Relaxed structures: La2O3

In La2O3, one O atom in 18 (6-fold site) was replaced by N or As. All runs used one cell of 30 atoms, in which the atoms and the lattice relaxed.

La2O3 (P-3m1), relaxed in PBE (Quantum ESPRESSO):
{"group": "P-3m1", "cell": {"a": 3.944, "c": 6.192}, "sites": [["La", "2d", "1/3", "2/3", 0.2474], ["O", "1a", 0, 0, 0], ["O", "2d", "1/3", "2/3", 0.6453]]}

N substituting for O (6-fold site) in La2O3 (P-3m1), 1 in 18, spin-polarized, relaxed in PBE (Quantum ESPRESSO):
{"group": "P-31m", "cell": {"a": 6.844, "c": 12.409}, "sites": [["La", "6k", 0, 0.3329, 0.6232], ["La", "6k", 0, 0.3375, 0.1245], ["N", "1a", 0, 0, 0], ["O", "1b", 0, 0, 0.5], ["O", "2c", "1/3", "2/3", 0], ["O", "2d", "1/3", "2/3", 0.5], ["O", "6k", 0, 0.331, 0.8217], ["O", "6k", 0, 0.3346, 0.3235]]}

As substituting for O (6-fold site) in La2O3 (P-3m1), 1 in 18, spin-polarized, relaxed in PBE (Quantum ESPRESSO):
{"group": "P-3", "cell": {"a": 6.956, "c": 13.064}, "sites": [["As", "1a", 0, 0, 0], ["La", "6g", 0.0177, 0.3396, 0.6158], ["La", "6g", 0.0283, 0.3574, 0.1497], ["O", "1b", 0, 0, 0.5], ["O", "2d", "1/3", "2/3", 0.063], ["O", "2d", "1/3", "2/3", 0.5188], ["O", "6g", 0.019, 0.3465, 0.3362], ["O", "6g", 0.0212, 0.3405, 0.802]]}
